Relaxed structures: TiVO4

Biaxial strain was applied to TiVO4 in the (100) plane. Positive strain is tensile. Indices refer to the conventional cell of the ordered crystal (Pnc2). The atoms and the rest of the lattice relaxed, so that the only stress is the imposed one.

TiVO4 (Pnc2), -1.2% biaxial strain in the (100) plane, spin-polarized, relaxed in PBEsol (VASP):
{"group": "Pnc2", "cell": {"a": 4.907, "b": 4.424, "c": 5.374}, "sites": [["O", "4c", 0.1596, 0.2339, 0.8792], ["O", "4c", 0.3283, 0.7266, 0.6241], ["Ti", "2b", 0.5, 0, 0.8362], ["V", "2a", 0, 0, 0.1572]]}

TiVO4 (Pnc2), -2.4% biaxial strain in the (100) plane, spin-polarized, relaxed in PBEsol (VASP):
{"group": "Pnc2", "cell": {"a": 4.959, "b": 4.37, "c": 5.308}, "sites": [["O", "4c", 0.1612, 0.2345, 0.8791], ["O", "4c", 0.3264, 0.7273, 0.6246], ["Ti", "2b", 0.5, 0, 0.8389], ["V", "2a", 0, 0, 0.1538]]}

TiVO4 (Pnc2), -3.6% biaxial strain in the (100) plane, spin-polarized, relaxed in PBEsol (VASP):
{"group": "Pnc2", "cell": {"a": 5.012, "b": 4.317, "c": 5.243}, "sites": [["O", "4c", 0.1631, 0.2355, 0.879], ["O", "4c", 0.3244, 0.7283, 0.625], ["Ti", "2b", 0.5, 0, 0.8412], ["V", "2a", 0, 0, 0.1509]]}

TiVO4 (Pnc2), -3.6% biaxial strain in the (100) plane, other dimensions held, spin-polarized, relaxed in PBEsol (VASP):
{"group": "Pnc2", "cell": {"a": 4.856, "b": 4.317, "c": 5.243}, "sites": [["O", "4c", 0.163, 0.2391, 0.8839], ["O", "4c", 0.3248, 0.7311, 0.6201], ["Ti", "2b", 0.5, 0, 0.8375], ["V", "2a", 0, 0, 0.1544]]}
